Relaxed structures: GeSb2Se2Te2

Films of GeSb2Se2Te2 were cut with (0001), (11-20) or (10-11) faces. Each has the bulk's composition, and bare surfaces. Indices refer to the conventional cell of the ordered crystal (R-3m). The in-plane lattice was held at the bulk's, and all atoms relaxed.

The (0001) surface of GeSb2Se2Te2 (R-3m), 13.0 Å film, relaxed in PBEsol:
7
Lattice="4.0987 0 0 -2.0494 3.5496 0 0 0 23.6116" pbc="T T F"
Sb 2.049 1.183 6.661
Te 0 2.366 8.399
Se 0 0 10.327
Ge 2.049 1.183 11.806
Se 0 2.366 13.284
Te 0 0 15.213
Sb 2.049 1.183 16.95

The (11-20) surface of GeSb2Se2Te2 (R-3m), 8.5 Å film, relaxed in PBEsol:
28
Lattice="12.8772 0.0187 0 -1.3147 6.9764 0 0 0 19.3568" pbc="T T F"
Te 8.818 0.196 6.269
Te 2.744 6.799 6.269
Sb 7.08 2.4 6.44
Sb 4.483 4.595 6.44
Se 1.537 1.812 6.845
Se 10.025 5.183 6.845
Ge -0.657 3.488 7.033
Sb 5.311 1.202 8.35
Sb 6.251 5.793 8.35
Te 2.984 3.125 8.436
Te 8.579 3.87 8.436
Se 11.022 2.074 8.725
Se 0.54 4.921 8.725
Ge 0 0 8.762
Se 1.198 1.433 10.632
Ge -0.657 3.488 10.595
Se 10.365 5.562 10.632
Te 9.236 0.382 10.921
Te 2.327 6.613 10.921
Sb 6.908 2.305 11.007
Sb 4.654 4.69 11.007
Ge 0 0 12.323
Se 10.682 1.695 12.512
Se 0.88 5.301 12.512
Sb 5.14 1.106 12.917
Sb 6.422 5.889 12.917
Te 3.401 3.311 13.088
Te 8.161 3.684 13.088

The (10-11) surface of GeSb2Se2Te2 (R-3m), 11.0 Å film, relaxed in PBEsol:
21
Lattice="12.8772 0.0161 0 -0.6574 4.0456 0 0 0 23.407" pbc="T T F"
Te 3.989 0.648 6.189
Sb 5.082 2.902 7.451
Se 10.741 3.821 7.688
Ge -0.094 2.061 8.479
Sb 7.857 1.277 8.556
Se 1.974 0.321 9.308
Te 9.27 3.582 9.741
Te 3.677 2.674 9.988
Se 11.67 1.896 10.72
Sb 6.05 0.983 10.784
Ge 0.663 0.108 11.704
Sb 7.495 3.294 12.623
Se 1.875 2.381 12.687
Te 9.868 1.603 13.419
Te 4.275 0.695 13.666
Se 11.571 3.956 14.099
Ge 0.762 2.2 14.928
Sb 5.688 3 14.851
Se 2.804 0.456 15.719
Sb 8.463 1.375 15.956
Te 9.556 3.629 17.218
